Relaxed structures: In4PAsSb2

The amount of Si in strained In4PAsSb2 was varied, by putting it in place of one Sb atom (site 2 of 2) in cells of 32 and 16 atoms. In each cell the atoms and the lattice normal to the strained plane relaxed.

In4PAsSb2 (Cm), under +3% of biaxial strain in the (001) plane (on the ordered crystal's own axes), relaxed in PBEsol (VASP):
{"group": "Cm", "cell": {"a": 15.148, "b": 4.552, "c": 7.483, "beta": 101.86}, "sites": [["As", "2a", 0.3133, 0, 0.4352], ["In", "2a", 0.2576, 0.5, 0.2446], ["In", "2a", 0.2583, 0, 0.7585], ["In", "2a", 0.4863, 0.5, 0.9997], ["In", "2a", 0.4934, 0, 0.5005], ["P", "2a", 0.3122, 0.5, 0.9342], ["Sb", "2a", 0.0638, 0.5, 0.1847], ["Sb", "2a", 0.065, 0, 0.6926]]}

In4PAsSb2 (Cm), under +3% of biaxial strain in the (001) plane (on the ordered crystal's own axes), relaxed in r2SCAN (VASP):
{"group": "Cm", "cell": {"a": 15.147, "b": 4.552, "c": 7.557, "beta": 101.51}, "sites": [["As", "2a", 0.3133, 0, 0.4357], ["In", "2a", 0.2575, 0.5, 0.245], ["In", "2a", 0.2582, 0, 0.7582], ["In", "2a", 0.487, 0.5, 0.9991], ["In", "2a", 0.4935, 0, 0.5], ["P", "2a", 0.3125, 0.5, 0.935], ["Sb", "2a", 0.0634, 0.5, 0.185], ["Sb", "2a", 0.0646, 0, 0.6921]]}

In4PAsSb2 (Cm), under +3% of biaxial strain in the (001) plane (on the ordered crystal's own axes), relaxed in LDA (CP2K):
{"group": "Cm", "cell": {"a": 15.149, "b": 4.552, "c": 7.382, "beta": 102.35}, "sites": [["As", "2a", 0.3136, 0, 0.4348], ["In", "2a", 0.2572, 0.5, 0.245], ["In", "2a", 0.2581, 0, 0.7584], ["In", "2a", 0.4865, 0.5, 0.0001], ["In", "2a", 0.4934, 0, 0.5011], ["P", "2a", 0.3124, 0.5, 0.9338], ["Sb", "2a", 0.0637, 0.5, 0.1844], ["Sb", "2a", 0.0651, 0, 0.6924]]}

Si substituting for Sb (site 2 of 2) in In4PAsSb2 (Cm), under +3% of biaxial strain in the (001) plane (on the ordered crystal's own axes), 12.5% Si, relaxed in PBEsol (VASP):
32
Lattice="2.2768 6.1117 7.1314 -6.8287 7.5733 -0.0916 -9.1044 -1.4616 7.2216" pbc="T T T"
Sb -2.278 0.711 1.325
In -2.261 3.565 1.714
As -4.548 4.127 3.078
In -9.118 6.709 3.544
In -4.555 6.751 3.545
Sb -6.841 7.55 4.937
Sb -11.387 7.556 4.943
Sb -2.242 7.559 4.891
In -6.848 10.391 5.325
In -9.088 2.808 5.435
In -4.556 2.824 5.439
P -4.558 10.932 6.589
P -2.279 3.332 6.711
P -11.367 3.402 6.685
P -6.832 3.404 6.701
In -4.551 13.46 7.031
In -2.28 5.864 7.137
In -11.213 5.927 7.251
In -6.995 5.93 7.257
Sb -13.625 6.812 8.418
Si -9.106 6.814 8.441
Sb -4.582 6.811 8.423
In -9.105 9.432 8.808
In -6.835 2.08 8.947
In -4.558 9.654 8.867
As -11.357 10.199 10.182
As -6.857 10.201 10.193
As -9.103 2.702 10.3
In -9.103 5.37 10.581
In -4.535 5.245 10.748
Sb -6.843 6.091 12.086
In -11.374 8.934 12.559

Si substituting for Sb (site 2 of 2) in In4PAsSb2 (Cm), under +3% of biaxial strain in the (001) plane (on the ordered crystal's own axes), 12.5% Si, relaxed in r2SCAN (VASP):
32
Lattice="2.2759 6.1309 7.2295 -6.8287 7.5731 -0.0713 -9.1053 -1.4421 7.3019" pbc="T T T"
Sb -2.276 0.707 1.343
In -2.264 3.567 1.749
As -4.549 4.13 3.131
In -9.119 6.715 3.597
In -4.556 6.756 3.603
Sb -11.385 7.566 5.012
Sb -6.843 7.561 5.006
Sb -2.243 7.571 4.96
In -6.849 10.409 5.414
In -9.09 2.826 5.507
In -4.558 2.841 5.511
P -4.559 10.952 6.701
P -11.368 3.421 6.782
P -6.834 3.423 6.796
P -2.28 3.353 6.801
In -4.55 13.489 7.141
In -2.279 5.891 7.228
In -11.216 5.958 7.346
In -6.995 5.961 7.35
Sb -13.629 6.832 8.543
Sb -4.579 6.83 8.542
Si -9.107 6.83 8.559
In -9.104 9.454 8.94
In -4.56 9.678 8.997
In -6.835 2.107 9.061
As -11.358 10.224 10.336
As -6.855 10.225 10.345
As -9.105 2.724 10.429
In -9.106 5.397 10.714
In -4.536 5.272 10.883
Sb -6.844 6.123 12.234
In -11.375 8.972 12.73

Si substituting for Sb (site 2 of 2) in In4PAsSb2 (Cm), under +3% of biaxial strain in the (001) plane (on the ordered crystal's own axes), 12.5% Si, relaxed in LDA (CP2K):
32
Lattice="2.2769 6.0877 7.004 -6.8287 7.5736 -0.1158 -9.1042 -1.4859 7.1182" pbc="T T T"
Sb -2.277 0.703 1.303
In -2.263 3.549 1.678
As -4.549 4.121 3.015
In -9.116 6.697 3.473
In -4.559 6.738 3.474
Sb -11.384 7.54 4.843
Sb -6.842 7.536 4.839
Sb -2.246 7.544 4.789
In -6.848 10.37 5.209
In -9.088 2.786 5.341
In -4.555 2.801 5.345
P -4.558 10.916 6.451
P -2.279 3.315 6.598
P -11.367 3.381 6.571
P -6.832 3.383 6.587
In -4.55 13.442 6.883
In -2.279 5.846 7.013
In -11.217 5.904 7.127
In -6.99 5.907 7.132
Sb -13.624 6.783 8.27
Si -9.105 6.784 8.291
Sb -4.582 6.782 8.274
In -9.105 9.401 8.645
In -4.559 9.617 8.7
In -6.834 2.043 8.807
As -11.357 10.171 9.991
As -6.855 10.171 10.001
As -9.103 2.67 10.132
In -9.104 5.33 10.411
In -4.533 5.211 10.575
Sb -6.841 6.053 11.881
In -11.374 8.887 12.337

Si substituting for Sb (site 2 of 2) in In4PAsSb2 (Cm), under +3% of biaxial strain in the (001) plane (on the ordered crystal's own axes), 25% Si, relaxed in PBEsol (VASP):
16
Lattice="-2.2762 -7.5734 0.1027 -4.5526 1.4738 -7.1089 4.5523 1.4738 -7.1088" pbc="T T T"
In -0.006 -1.092 -12.416
As -2.3 -0.497 -11.121
Sb -2.303 -4.639 -9.174
In -2.261 -1.783 -8.771
In 2.26 -1.822 -8.779
P 0.01 -1.265 -7.505
P -4.564 -1.244 -7.541
In 0.16 1.255 -6.982
In 4.391 1.267 -6.995
Sb -4.555 -5.395 -5.781
Si 0.001 -5.38 -5.709
In 0.008 -2.759 -5.359
As -2.253 -1.994 -4.012
In 2.28 0.678 -3.696
In -2.279 0.627 -3.546
Sb -2.25 -6.126 -2.082

Si substituting for Sb (site 2 of 2) in In4PAsSb2 (Cm), under +3% of biaxial strain in the (001) plane (on the ordered crystal's own axes), 25% Si, relaxed in r2SCAN (VASP):
16
Lattice="-2.2762 -7.5732 0.0842 -4.5527 1.4553 -7.1948 4.5523 1.4553 -7.1946" pbc="T T T"
In -0.006 -1.122 -12.57
As -2.3 -0.53 -11.256
Sb -2.299 -4.665 -9.314
In -2.263 -1.802 -8.887
In 2.26 -1.841 -8.894
P -4.565 -1.261 -7.63
P 0.009 -1.283 -7.599
In 0.158 1.248 -7.079
In 4.395 1.262 -7.089
Sb -4.554 -5.414 -5.854
Si 0 -5.405 -5.794
In 0.008 -2.778 -5.433
As -2.254 -2.01 -4.06
In 2.279 0.668 -3.744
In -2.276 0.613 -3.593
Sb -2.252 -6.133 -2.132

Si substituting for Sb (site 2 of 2) in In4PAsSb2 (Cm), under +3% of biaxial strain in the (001) plane (on the ordered crystal's own axes), 25% Si, relaxed in LDA (CP2K):
16
Lattice="-2.2762 -7.5738 0.1254 -4.5524 1.4966 -7.0063 4.5526 1.4966 -7.0065" pbc="T T T"
In -0.007 -1.059 -12.222
As -2.3 -0.456 -10.955
Sb -2.298 -4.608 -9.025
In -2.26 -1.761 -8.634
In 2.26 -1.797 -8.642
P -4.563 -1.217 -7.425
P 0.01 -1.238 -7.387
In 0.155 1.281 -6.878
In 4.399 1.293 -6.892
Sb -4.554 -5.376 -5.675
Si 0.002 -5.364 -5.609
In 0.008 -2.747 -5.268
As -2.254 -1.979 -3.949
In 2.28 0.688 -3.635
In -2.278 0.636 -3.491
Sb -2.254 -6.116 -2.034
